Relaxed structures: RbSn3

The outermost plane of Rb on both faces of a (0001) film of RbSn3 was replaced by Li or Ba. The film has 12 atoms in its cell. They relaxed, at the in-plane lattice that an earlier step gave it.

A (0001) film of RbSn3, about 8 Å thick, relaxed in PBEsol (Quantum ESPRESSO):
12
Lattice="7.6027 0 0 -3.8014 6.5841 0 0 0 18.3726" pbc="T T F"
Rb 0 4.389 6.023
Sn 1.474 0.851 7.127
Sn 6.129 0.851 7.127
Sn 3.801 4.883 7.127
Rb 3.801 2.195 9.186
Sn 0 2.501 9.186
Sn -1.635 5.334 9.186
Sn 1.635 5.334 9.186
Sn 1.474 0.851 11.245
Sn 6.129 0.851 11.245
Sn 3.801 4.883 11.245
Rb 0 4.389 12.349

A (0001) film of RbSn3, about 8 Å thick, with Li for the outermost Rb, relaxed in PBEsol (Quantum ESPRESSO):
12
Lattice="7.6027 0 0 -3.8014 6.5841 0 0 0 19.3249" pbc="T T F"
Sn 1.485 0.857 7.547
Sn 6.118 0.857 7.547
Sn 3.801 4.869 7.547
Li 0 4.389 7.701
Rb 3.801 2.195 9.662
Sn 0 2.379 9.662
Sn -1.741 5.395 9.662
Sn 1.741 5.395 9.662
Li 0 4.389 11.624
Sn 1.485 0.857 11.778
Sn 6.118 0.857 11.778
Sn 3.801 4.869 11.778

A (0001) film of RbSn3, about 8 Å thick, with Ba for the outermost Rb, relaxed in PBEsol (Quantum ESPRESSO):
12
Lattice="7.6027 0 0 -3.8014 6.5841 0 0 0 19.3249" pbc="T T F"
Sn 1.51 0.872 7.213
Sn 6.093 0.872 7.213
Ba 0 4.389 7.224
Sn 3.801 4.84 7.213
Sn 0 2.026 9.662
Rb 3.801 2.195 9.662
Sn -2.047 5.571 9.662
Sn 2.047 5.571 9.662
Sn 1.51 0.872 12.112
Sn 6.093 0.872 12.112
Ba 0 4.389 12.101
Sn 3.801 4.84 12.112
